Relaxed structures: Zr2Ir

In Zr2Ir, every Zr atom was replaced by Ti or Hf. Each began in the structure of Zr2Ir, and the atoms and the lattice relaxed within its symmetry.

Zr2Ir (I4/mcm), relaxed in AM05 (VASP):
{"group": "I4/mcm", "cell": {"a": 6.459, "c": 5.645}, "sites": [["Ir", "4a", 0, 0, 0.25], ["Zr", "8h", 0.1694, 0.3306, 0.5]]}

Zr2Ir (I4/mcm), relaxed in GAM (VASP):
{"group": "I4/mcm", "cell": {"a": 6.573, "c": 5.669}, "sites": [["Ir", "4a", 0, 0, 0.25], ["Zr", "8h", 0.1665, 0.3335, 0.5]]}

Ti2Ir (I4/mcm), relaxed in AM05 (VASP):
{"group": "I4/mcm", "cell": {"a": 6.027, "c": 5.424}, "sites": [["Ir", "4a", 0, 0, 0.25], ["Ti", "8h", 0.1702, 0.3298, 0.5]]}

Ti2Ir (I4/mcm), relaxed in GAM (VASP):
{"group": "I4/mcm", "cell": {"a": 6.088, "c": 5.416}, "sites": [["Ir", "4a", 0, 0, 0.25], ["Ti", "8h", 0.1614, 0.3386, 0.5]]}

Ti2Ir (I4/mcm), relaxed in r2SCAN+SOC (our DFT code):
{"group": "I4/mcm", "cell": {"a": 6.07, "c": 5.512}, "sites": [["Ir", "4a", 0, 0, 0.25], ["Ti", "8h", 0.1753, 0.3247, 0.5]]}

Ti2Ir (I4/mcm), relaxed in HSE06 (our DFT code):
{"group": "I4/mcm", "cell": {"a": 6.046, "c": 5.532}, "sites": [["Ir", "4a", 0, 0, 0.25], ["Ti", "8h", 0.1773, 0.3227, 0.5]]}

Hf2Ir (I4/mcm), relaxed in AM05 (VASP):
{"group": "I4/mcm", "cell": {"a": 6.386, "c": 5.65}, "sites": [["Hf", "8h", 0.1733, 0.3267, 0.5], ["Ir", "4a", 0, 0, 0.25]]}

Hf2Ir (I4/mcm), relaxed in GAM (VASP):
{"group": "I4/mcm", "cell": {"a": 6.501, "c": 5.632}, "sites": [["Hf", "8h", 0.1686, 0.3314, 0.5], ["Ir", "4a", 0, 0, 0.25]]}

Hf2Ir (I4/mcm), relaxed in r2SCAN+SOC (our DFT code):
{"group": "I4/mcm", "cell": {"a": 6.441, "c": 5.728}, "sites": [["Hf", "8h", 0.1755, 0.3245, 0.5], ["Ir", "4a", 0, 0, 0.25]]}

Hf2Ir (I4/mcm), relaxed in HSE06 (our DFT code):
{"group": "I4/mcm", "cell": {"a": 6.452, "c": 5.765}, "sites": [["Hf", "8h", 0.1781, 0.3219, 0.5], ["Ir", "4a", 0, 0, 0.25]]}

Ti2Ir (I4/mcm), held on the lattice of Zr2Ir, relaxed in AM05 (VASP):
{"group": "I4/mcm", "cell": {"a": 6.458, "c": 5.645}, "sites": [["Ir", "4a", 0, 0, 0.25], ["Ti", "8h", 0.1872, 0.3128, 0.5]]}

Ti2Ir (I4/mcm), held on the lattice of Zr2Ir, relaxed in GAM (VASP):
{"group": "I4/mcm", "cell": {"a": 6.573, "c": 5.669}, "sites": [["Ir", "4a", 0, 0, 0.25], ["Ti", "8h", 0.1713, 0.3287, 0.5]]}

Ti2Ir (I4/mcm), held on the lattice of Zr2Ir, relaxed in r2SCAN+SOC (our DFT code):
{"group": "I4/mcm", "cell": {"a": 6.511, "c": 5.763}, "sites": [["Ir", "4a", 0, 0, 0.25], ["Ti", "8h", 0.191, 0.309, 0.5]]}

Ti2Ir (I4/mcm), held on the lattice of Zr2Ir, relaxed in HSE06 (our DFT code):
{"group": "I4/mcm", "cell": {"a": 6.482, "c": 5.793}, "sites": [["Ir", "4a", 0, 0, 0.25], ["Ti", "8h", 0.1923, 0.3077, 0.5]]}
